Monoclinic PbGe3 from first principles

PbGe3 was derived from SnGe3 (Cm; itself made from Ge by substitution) by replacing Sn by Pb.

PBEsol: plane-wave DFT (GPAW), gave the structure
MACE-MPA-0: machine-learned potential, relaxed for itself
r2SCAN: meta-GGA DFT (VASP), at the PBEsol geometry

Computing times, on virtual CPUs of a shared server
Method | k-points | One run
PBEsol (GPAW) | 8×8×3 | 2.7 min on 8 CPUs
r2SCAN (VASP) | 8×8×3 | not given
MACE-MPA-0 | n/a | under 1 s on 1 CPU
One run is the wall time to compute the 12-atom cell from scratch, at fixed geometry with those k-points, plus any analysis of its bands, orbitals and charges, which differs between methods.

The density of states is a broadened average over interpolated bands, and can be 20% or more from the value at the Fermi level itself.

The crystal is monoclinic, Cm (No. 8), with a = 13.978 Å, b = 4.156 Å, c = 12.217 Å, β = 115.0°. Its sites are Ge 2a (0.0126, 0, 0.0323), 2a (0.5053, 0, 0.5989), 2a (0.1539, 0, 0.4316), 2a (0.9992, 0, 0.4813), 2a (0.8311, 0, 0.2899), 2a (0.6654, 0, 0.3249), 2a (0.4994, 0, 0.1376), 2a (0.3360, 0, 0.1756), 2a (0.1680, 0, 0.9866); Pb 2a (0.8482, 0, 0.8140), 2a (0.6503, 0, 0.8382), 2a (0.3308, 0, 0.6391).

Formation energy (eV/atom): PBEsol gives 0.156, MACE-MPA-0 gives 0.152
Volume per atom (Å³): PBEsol gives 26.81, MACE-MPA-0 gives 27.47
Bulk modulus (GPa): MACE-MPA-0 gives 49
Density of states within 0.4 eV of E_F (states/eV per atom): PBEsol gives 0.16, r2SCAN gives 0.12
Shear modulus (GPa): MACE-MPA-0 gives 16
Debye temperature from elasticity (K): MACE-MPA-0 gives 176
Highest phonon at Γ (cm⁻¹): MACE-MPA-0 gives 252

It has no band gap in PBEsol, and the states at the Fermi level are mainly Ge p and Pb p.

At 0 K, local-orbital PBEsol in the program CP2K finds no imaginary vibration at the zone centre. In PBEsol it is unstable against its elements.